Relaxed structures: WMoSeTe3

Biaxial strain was applied to WMoSeTe3 in the (0001) plane. Positive strain is tensile. The atoms and the rest of the lattice relaxed, so that the only stress is the imposed one.

WMoSeTe3 (P3m1), -0.5% biaxial strain in the (0001) plane, relaxed in rev-vdW-DF2 (VASP):
{"group": "P3m1", "cell": {"a": 3.46, "c": 13.842}, "sites": [["Mo", "1c", "2/3", "1/3", 0.2607], ["Se", "1a", 0, 0, 0.3769], ["Te", "1a", 0, 0, 0.1264], ["Te", "1c", "2/3", "1/3", 0.6114], ["Te", "1c", "2/3", "1/3", 0.8792], ["W", "1a", 0, 0, 0.7454]]}

WMoSeTe3 (P3m1), +0.5% biaxial strain in the (0001) plane, relaxed in rev-vdW-DF2 (VASP):
{"group": "P3m1", "cell": {"a": 3.494, "c": 13.776}, "sites": [["Mo", "1c", "2/3", "1/3", 0.2607], ["Se", "1a", 0, 0, 0.3766], ["Te", "1a", 0, 0, 0.1268], ["Te", "1c", "2/3", "1/3", 0.6117], ["Te", "1c", "2/3", "1/3", 0.8788], ["W", "1a", 0, 0, 0.7454]]}

WMoSeTe3 (P3m1), +1% biaxial strain in the (0001) plane, relaxed in rev-vdW-DF2 (VASP):
{"group": "P3m1", "cell": {"a": 3.512, "c": 13.742}, "sites": [["Mo", "1c", "2/3", "1/3", 0.2606], ["Se", "1a", 0, 0, 0.3765], ["Te", "1a", 0, 0, 0.1269], ["Te", "1c", "2/3", "1/3", 0.6119], ["Te", "1c", "2/3", "1/3", 0.8786], ["W", "1a", 0, 0, 0.7454]]}

WMoSeTe3 (P3m1), +1% biaxial strain in the (0001) plane, other dimensions held, relaxed in rev-vdW-DF2 (VASP):
{"group": "P3m1", "cell": {"a": 3.512, "c": 13.81}, "sites": [["Mo", "1c", "2/3", "1/3", 0.2607], ["Se", "1a", 0, 0, 0.376], ["Te", "1a", 0, 0, 0.1275], ["Te", "1c", "2/3", "1/3", 0.6125], ["Te", "1c", "2/3", "1/3", 0.878], ["W", "1a", 0, 0, 0.7454]]}
